Relaxed structures: InGa2Al2As5

In InGa2Al2As5, every As atom was replaced by N, P or Sb. Each began in the structure of InGa2Al2As5, and the atoms and the lattice relaxed within its symmetry.

InGa2Al2As5 (I-4m2), relaxed in r2SCAN (our DFT code):
{"group": "I-4m2", "cell": {"a": 4.07, "c": 28.841}, "sites": [["Al", "4e", 0, 0, 0.2985], ["As", "2d", 0, 0.5, 0.75], ["As", "4f", 0, 0.5, 0.1532], ["As", "4f", 0, 0.5, 0.5564], ["Ga", "4e", 0, 0, 0.1044], ["In", "2b", 0, 0, 0.5]]}

InGa2Al2As5 (I-4m2), relaxed in PBEsol+D3(BJ) (VASP):
{"group": "I-4m2", "cell": {"a": 4.031, "c": 28.506}, "sites": [["Al", "4e", 0, 0, 0.2986], ["As", "2d", 0, 0.5, 0.75], ["As", "4f", 0, 0.5, 0.1529], ["As", "4f", 0, 0.5, 0.5563], ["Ga", "4e", 0, 0, 0.1043], ["In", "2b", 0, 0, 0.5]]}

InGa2Al2As5 (I-4m2), relaxed in MS-B86bl (VASP):
{"group": "I-4m2", "cell": {"a": 4.096, "c": 29.098}, "sites": [["Al", "4e", 0, 0, 0.2983], ["As", "2d", 0, 0.5, 0.75], ["As", "4f", 0, 0.5, 0.1537], ["As", "4f", 0, 0.5, 0.5567], ["Ga", "4e", 0, 0, 0.1053], ["In", "2b", 0, 0, 0.5]]}

InGa2Al2N5 (I-4m2), relaxed in PBEsol (our DFT code):
{"group": "I-4m2", "cell": {"a": 3.213, "c": 22.752}, "sites": [["Al", "4e", 0, 0, 0.2958], ["Ga", "4e", 0, 0, 0.1095], ["In", "2b", 0, 0, 0.5], ["N", "2d", 0, 0.5, 0.75], ["N", "4f", 0, 0.5, 0.1589], ["N", "4f", 0, 0.5, 0.561]]}

InGa2Al2N5 (I-4m2), relaxed in MS-B86bl (VASP):
{"group": "I-4m2", "cell": {"a": 3.226, "c": 22.919}, "sites": [["Al", "4e", 0, 0, 0.2956], ["Ga", "4e", 0, 0, 0.1101], ["In", "2b", 0, 0, 0.5], ["N", "2d", 0, 0.5, 0.75], ["N", "4f", 0, 0.5, 0.1594], ["N", "4f", 0, 0.5, 0.5617]]}

InGa2Al2P5 (I-4m2), relaxed in r2SCAN (our DFT code):
{"group": "I-4m2", "cell": {"a": 3.923, "c": 27.83}, "sites": [["Al", "4e", 0, 0, 0.2985], ["Ga", "4e", 0, 0, 0.1046], ["In", "2b", 0, 0, 0.5], ["P", "2d", 0, 0.5, 0.75], ["P", "4f", 0, 0.5, 0.1531], ["P", "4f", 0, 0.5, 0.5568]]}

InGa2Al2P5 (I-4m2), relaxed in MS-B86bl (VASP):
{"group": "I-4m2", "cell": {"a": 3.948, "c": 27.99}, "sites": [["Al", "4e", 0, 0, 0.2985], ["Ga", "4e", 0, 0, 0.1047], ["In", "2b", 0, 0, 0.5], ["P", "2d", 0, 0.5, 0.75], ["P", "4f", 0, 0.5, 0.1533], ["P", "4f", 0, 0.5, 0.5567]]}

InGa2Al2Sb5 (I-4m2), relaxed in PBEsol (our DFT code):
{"group": "I-4m2", "cell": {"a": 4.404, "c": 30.911}, "sites": [["Al", "4e", 0, 0, 0.2991], ["Ga", "4e", 0, 0, 0.1034], ["In", "2b", 0, 0, 0.5], ["Sb", "2d", 0, 0.5, 0.75], ["Sb", "4f", 0, 0.5, 0.1519], ["Sb", "4f", 0, 0.5, 0.5553]]}

InGa2Al2Sb5 (I-4m2), relaxed in PBEsol+D3(BJ) (VASP):
{"group": "I-4m2", "cell": {"a": 4.361, "c": 30.601}, "sites": [["Al", "4e", 0, 0, 0.2992], ["Ga", "4e", 0, 0, 0.1032], ["In", "2b", 0, 0, 0.5], ["Sb", "2d", 0, 0.5, 0.75], ["Sb", "4f", 0, 0.5, 0.1518], ["Sb", "4f", 0, 0.5, 0.5553]]}

InGa2Al2Sb5 (I-4m2), relaxed in MS-B86bl (VASP):
{"group": "I-4m2", "cell": {"a": 4.443, "c": 31.282}, "sites": [["Al", "4e", 0, 0, 0.299], ["Ga", "4e", 0, 0, 0.1039], ["In", "2b", 0, 0, 0.5], ["Sb", "2d", 0, 0.5, 0.75], ["Sb", "4f", 0, 0.5, 0.1522], ["Sb", "4f", 0, 0.5, 0.5554]]}

InGa2Al2P5 (I-4m2), held on the lattice of InGa2Al2As5, relaxed in r2SCAN (our DFT code):
{"group": "I-4m2", "cell": {"a": 4.07, "c": 28.841}, "sites": [["Al", "4e", 0, 0, 0.2985], ["Ga", "4e", 0, 0, 0.1045], ["In", "2b", 0, 0, 0.5], ["P", "2d", 0, 0.5, 0.75], ["P", "4f", 0, 0.5, 0.1533], ["P", "4f", 0, 0.5, 0.5565]]}

InGa2Al2P5 (I-4m2), held on the lattice of InGa2Al2As5, relaxed in PBEsol (our DFT code):
{"group": "I-4m2", "cell": {"a": 4.067, "c": 28.757}, "sites": [["Al", "4e", 0, 0, 0.2986], ["Ga", "4e", 0, 0, 0.1043], ["In", "2b", 0, 0, 0.5], ["P", "2d", 0, 0.5, 0.75], ["P", "4f", 0, 0.5, 0.153], ["P", "4f", 0, 0.5, 0.5563]]}

InGa2Al2P5 (I-4m2), held on the lattice of InGa2Al2As5, relaxed in MS-B86bl (VASP):
{"group": "I-4m2", "cell": {"a": 4.097, "c": 29.094}, "sites": [["Al", "4e", 0, 0, 0.2981], ["Ga", "4e", 0, 0, 0.1055], ["In", "2b", 0, 0, 0.5], ["P", "2d", 0, 0.5, 0.75], ["P", "4f", 0, 0.5, 0.1541], ["P", "4f", 0, 0.5, 0.5568]]}
